HfZrNb2O8 (P2/m)

This crystal was derived from HfZrTi2O8 (P2/m; itself made from ZrO2 by substitution) by replacing Ti by Nb.

We optimised the atoms and lattice with plane-wave PBE in VASP, keeping the symmetry. For comparison we relaxed it with the machine-learned potential MACE-MPA-0.

Computing times, on virtual CPUs of a shared server
Method | k-points | One run
PBE (VASP) | 6×9×6 | 3.6 min on 4 CPUs
MACE-MPA-0 | n/a | under 1 s on 1 CPU
One run is the wall time to compute the 12-atom cell from scratch, at fixed geometry with those k-points, plus any analysis of its bands, orbitals and charges, which differs between methods.

A machine-learned potential finds that this structure, once disturbed, distorts and gains at least 11 meV per atom. The density of states is a broadened average over interpolated bands, and can be 20% or more from the value at the Fermi level itself. The orbitals' densities at the program's own Fermi level add up to more than the PBE density of states. Two such values in three are over 10% too low, and some by half.

The crystal is monoclinic (P2/m). Its primitive cell in JSON:
{"lattice_angstrom": [[6.1758, 0.0, 0.0001], [0.0, 3.566, 0.0], [-2.0585, 0.0, 5.8481]], "species": ["O", "O", "O", "O", "O", "O", "O", "O", "Nb", "Nb", "Zr", "Hf"], "fractional": [[0.1278, 0.5, 0.8822], [0.3783, 0.5, 0.6288], [0.1257, 0.0, 0.371], [0.3743, 0.0, 0.1215], [0.6257, 0.0, 0.8785], [0.8743, 0.0, 0.629], [0.6217, 0.5, 0.3712], [0.8722, 0.5, 0.1178], [0.0, 0.0, 0.0], [0.5, 0.5, 0.0], [0.0, 0.5, 0.5], [0.5, 0.0, 0.5]]}

At 0 K, MACE-MPA-0 finds it unstable, with imaginary vibration at the zone centre (down to 164i cm⁻¹).

Property | Method and value
Formation energy (eV/atom) | PBE gives −2.853, MACE-MPA-0 gives −2.988
Volume per atom (Å³) | PBE gives 10.73, MACE-MPA-0 gives 10.88
Bulk modulus (GPa) | MACE-MPA-0 gives 267
Density of states within 0.4 eV of E_F (states/eV per atom) | PBE gives 0.64

It has no band gap in PBE, and the states at the Fermi level are mainly Nb d.